Relaxed structures: Sc3Co2Ga

In Sc3Co2Ga, the spins of the Co atoms were started parallel, alternating in sign from one plane of Co to the next, or absent. Indices refer to the conventional cell of the ordered crystal (P4/mmm). The atoms, the lattice and the sizes of the moments relaxed in each state.

Sc3Co2Ga (P4/mmm), spins ferromagnetic, relaxed in PBEsol (VASP):
{"group": "P4/mmm", "cell": {"a": 3.137, "c": 9.653}, "sites": [["Co", "2h", 0.5, 0.5, 0.1616], ["Ga", "1d", 0.5, 0.5, 0.5], ["Sc", "1a", 0, 0, 0], ["Sc", "2g", 0, 0, 0.3121]]}

Sc3Co2Ga (P4/mmm), spins ferromagnetic, relaxed in BEEF-vdW (VASP):
{"group": "P4/mmm", "cell": {"a": 3.192, "c": 9.815}, "sites": [["Co", "2h", 0.5, 0.5, 0.1626], ["Ga", "1d", 0.5, 0.5, 0.5], ["Sc", "1a", 0, 0, 0], ["Sc", "2g", 0, 0, 0.3127]]}

Sc3Co2Ga (started in P4/mmm), spins alternating (100) planes, relaxed in PBEsol (VASP):
{"group": "Pmmm", "cell": {"a": 3.131, "b": 3.144, "c": 9.603}, "sites": [["Co", "2t", 0.5, 0.5, 0.1612], ["Ga", "1h", 0.5, 0.5, 0.5], ["Sc", "1a", 0, 0, 0], ["Sc", "2q", 0, 0, 0.3131]]}

Sc3Co2Ga (P4/mmm), spins alternating (110) planes, relaxed in PBEsol (VASP):
{"group": "P4/mmm", "cell": {"a": 3.134, "c": 9.623}, "sites": [["Co", "2h", 0.5, 0.5, 0.1612], ["Ga", "1d", 0.5, 0.5, 0.5], ["Sc", "1a", 0, 0, 0], ["Sc", "2g", 0, 0, 0.313]]}

Sc3Co2Ga (P4/mmm), spins alternating (110) planes, relaxed in BEEF-vdW (VASP):
{"group": "P4/mmm", "cell": {"a": 3.18, "c": 9.772}, "sites": [["Co", "2h", 0.5, 0.5, 0.1614], ["Ga", "1d", 0.5, 0.5, 0.5], ["Sc", "1a", 0, 0, 0], ["Sc", "2g", 0, 0, 0.3135]]}

Sc3Co2Ga (P4/mmm), no spin, relaxed in PBEsol (VASP):
{"group": "P4/mmm", "cell": {"a": 3.12, "c": 9.717}, "sites": [["Co", "2h", 0.5, 0.5, 0.1607], ["Ga", "1d", 0.5, 0.5, 0.5], ["Sc", "1a", 0, 0, 0], ["Sc", "2g", 0, 0, 0.3119]]}

Sc3Co2Ga (P4/mmm), no spin, relaxed in BEEF-vdW (VASP):
{"group": "P4/mmm", "cell": {"a": 3.168, "c": 9.858}, "sites": [["Co", "2h", 0.5, 0.5, 0.1608], ["Ga", "1d", 0.5, 0.5, 0.5], ["Sc", "1a", 0, 0, 0], ["Sc", "2g", 0, 0, 0.3124]]}
